Relaxed structures: La2YTaO7

Hydrostatic pressure was applied to La2YTaO7. The atoms and the lattice relaxed at each pressure.

La2YTaO7 (Cmmm), unstable to distortion according to a learned potential, relaxed in PBEsol (VASP):
{"group": "Cmmm", "cell": {"a": 7.44, "b": 10.927, "c": 3.905}, "sites": [["La", "4f", 0.25, 0.25, 0.5], ["O", "2c", 0, 0.5, 0.5], ["O", "4j", 0, 0.1226, 0.5], ["O", "8p", 0.199, 0.3773, 0], ["Ta", "2b", 0, 0.5, 0], ["Y", "2a", 0, 0, 0]]}

La2YTaO7 (Cmmm), unstable to distortion according to a learned potential, relaxed in SCAN (VASP):
{"group": "Cmmm", "cell": {"a": 7.481, "b": 10.986, "c": 3.906}, "sites": [["La", "4f", 0.25, 0.25, 0.5], ["O", "2c", 0, 0.5, 0.5], ["O", "4j", 0, 0.1229, 0.5], ["O", "8p", 0.197, 0.3779, 0], ["Ta", "2b", 0, 0.5, 0], ["Y", "2a", 0, 0, 0]]}

La2YTaO7 (Cmmm), at 2.5 GPa, relaxed in PBEsol (VASP):
{"group": "Cmmm", "cell": {"a": 7.365, "b": 10.863, "c": 3.899}, "sites": [["La", "4f", 0.25, 0.25, 0.5], ["O", "2c", 0, 0.5, 0.5], ["O", "4j", 0, 0.1219, 0.5], ["O", "8p", 0.2007, 0.3772, 0], ["Ta", "2b", 0, 0.5, 0], ["Y", "2a", 0, 0, 0]]}

La2YTaO7 (Cmmm), at 2.5 GPa, relaxed in SCAN (VASP):
{"group": "Cmmm", "cell": {"a": 7.408, "b": 10.924, "c": 3.9}, "sites": [["La", "4f", 0.25, 0.25, 0.5], ["O", "2c", 0, 0.5, 0.5], ["O", "4j", 0, 0.1223, 0.5], ["O", "8p", 0.1986, 0.3778, 0], ["Ta", "2b", 0, 0.5, 0], ["Y", "2a", 0, 0, 0]]}

La2YTaO7 (Cmmm), at 5 GPa, relaxed in PBEsol (VASP):
{"group": "Cmmm", "cell": {"a": 7.297, "b": 10.803, "c": 3.893}, "sites": [["La", "4f", 0.25, 0.25, 0.5], ["O", "2c", 0, 0.5, 0.5], ["O", "4j", 0, 0.1213, 0.5], ["O", "8p", 0.2021, 0.377, 0], ["Ta", "2b", 0, 0.5, 0], ["Y", "2a", 0, 0, 0]]}

La2YTaO7 (Cmmm), at 5 GPa, relaxed in SCAN (VASP):
{"group": "Cmmm", "cell": {"a": 7.343, "b": 10.866, "c": 3.893}, "sites": [["La", "4f", 0.25, 0.25, 0.5], ["O", "2c", 0, 0.5, 0.5], ["O", "4j", 0, 0.1217, 0.5], ["O", "8p", 0.2, 0.3776, 0], ["Ta", "2b", 0, 0.5, 0], ["Y", "2a", 0, 0, 0]]}

La2YTaO7 (Cmmm), at 7.5 GPa, relaxed in PBEsol (VASP):
{"group": "Cmmm", "cell": {"a": 7.233, "b": 10.747, "c": 3.887}, "sites": [["La", "4f", 0.25, 0.25, 0.5], ["O", "2c", 0, 0.5, 0.5], ["O", "4j", 0, 0.1207, 0.5], ["O", "8p", 0.2035, 0.3769, 0], ["Ta", "2b", 0, 0.5, 0], ["Y", "2a", 0, 0, 0]]}

La2YTaO7 (Cmmm), at 7.5 GPa, relaxed in SCAN (VASP):
{"group": "Cmmm", "cell": {"a": 7.282, "b": 10.812, "c": 3.887}, "sites": [["La", "4f", 0.25, 0.25, 0.5], ["O", "2c", 0, 0.5, 0.5], ["O", "4j", 0, 0.1212, 0.5], ["O", "8p", 0.2012, 0.3775, 0], ["Ta", "2b", 0, 0.5, 0], ["Y", "2a", 0, 0, 0]]}

La2YTaO7 (Cmmm), at 10 GPa, relaxed in PBEsol (VASP):
{"group": "Cmmm", "cell": {"a": 7.175, "b": 10.694, "c": 3.881}, "sites": [["La", "4f", 0.25, 0.25, 0.5], ["O", "2c", 0, 0.5, 0.5], ["O", "4j", 0, 0.12, 0.5], ["O", "8p", 0.2046, 0.3767, 0], ["Ta", "2b", 0, 0.5, 0], ["Y", "2a", 0, 0, 0]]}

La2YTaO7 (Cmmm), at 10 GPa, relaxed in SCAN (VASP):
{"group": "Cmmm", "cell": {"a": 7.225, "b": 10.761, "c": 3.881}, "sites": [["La", "4f", 0.25, 0.25, 0.5], ["O", "2c", 0, 0.5, 0.5], ["O", "4j", 0, 0.1206, 0.5], ["O", "8p", 0.2024, 0.3773, 0], ["Ta", "2b", 0, 0.5, 0], ["Y", "2a", 0, 0, 0]]}
